Relaxed structures: RuPtS4

In RuPtS4, every Pt atom was replaced by Ti or Pb. Each began in the structure of RuPtS4, and the atoms and the lattice relaxed within its symmetry.

RuPbS4 (Cmmm), held on the lattice of RuPtS4, relaxed in PBEsol (GPAW):
{"group": "Cmmm", "cell": {"a": 7.506, "b": 7.557, "c": 3.711}, "sites": [["Pb", "2a", 0, 0, 0], ["Ru", "2c", 0, 0.5, 0.5], ["S", "4g", 0.1734, 0.5, 0], ["S", "4j", 0, 0.2099, 0.5]]}
